BaHg2Si2Te7 (Pc)

This crystal was built from BaHg2Si2Se7 (Pc; itself made from BaGa4Se7 by substitution) by replacing Se by Te.

We optimised the atoms and lattice with plane-wave PBEsol in VASP, keeping the symmetry. We then ran the hybrid HSE06@PBE (GPAW) and r2SCAN (VASP) on the result.

Computing times, on virtual CPUs of a shared server
Method | k-points | One run
PBEsol (VASP) | 3×3×2 | not given
r2SCAN (VASP) | 3×3×2 | not given
HSE06@PBE (GPAW) | 2×2×1 | 3.4 min on 8 CPUs
One run is the wall time to compute the 24-atom cell from scratch, at fixed geometry with those k-points, plus any analysis of its bands, orbitals and charges, which differs between methods.

An atom moved by 1.1 Å as the cell relaxed, so its bonds may not be those that it was built with. The cell's proportions changed by 24% as it relaxed. The HSE06@PBE k-mesh misses a band edge, which was reached by a step of 0.20 eV along the PBEsol bands. Spin-orbit coupling is left out of the properties listed below, though the crystal holds Hg and Te.

Monoclinic, Pc (No. 7), with a = 8.080 Å, b = 7.059 Å, c = 16.021 Å, β = 119.6°
Si 2a (0.521, 0.162, 0.2468), 2a (0.070, 0.151, 0.2829)
Te 2a (0.624, 0.173, 0.4222), 2a (0.903, 0.585, 0.4822), 2a (0.245, 0.128, 0.4632), 2a (0.742, 0.020, 0.6967), 2a (0.431, 0.460, 0.1499), 2a (0.064, 0.486, 0.2336), 2a (0.228, 0.056, 0.7039)
Ba 2a (0.455, 0.692, 0.4414)
Hg 2a (0.970, 0.038, 0.9933), 2a (0.796, 0.590, 0.2918)

Ba has 7 Te at 3.43 to 3.97 Å; Si has 4 Te at 2.49 to 2.63 Å; Hg has 4 Te at 2.70 to 3.08 Å.

Band gap (eV): HSE06@PBE gives 0.05, r2SCAN gives 0.19
Formation energy (eV/atom): PBEsol gives −0.299
Volume per atom (Å³): PBEsol gives 33.11

The machine-learned potential PET-OMAD-S+D3(BJ) has no result, as it relaxes the parent to another structure.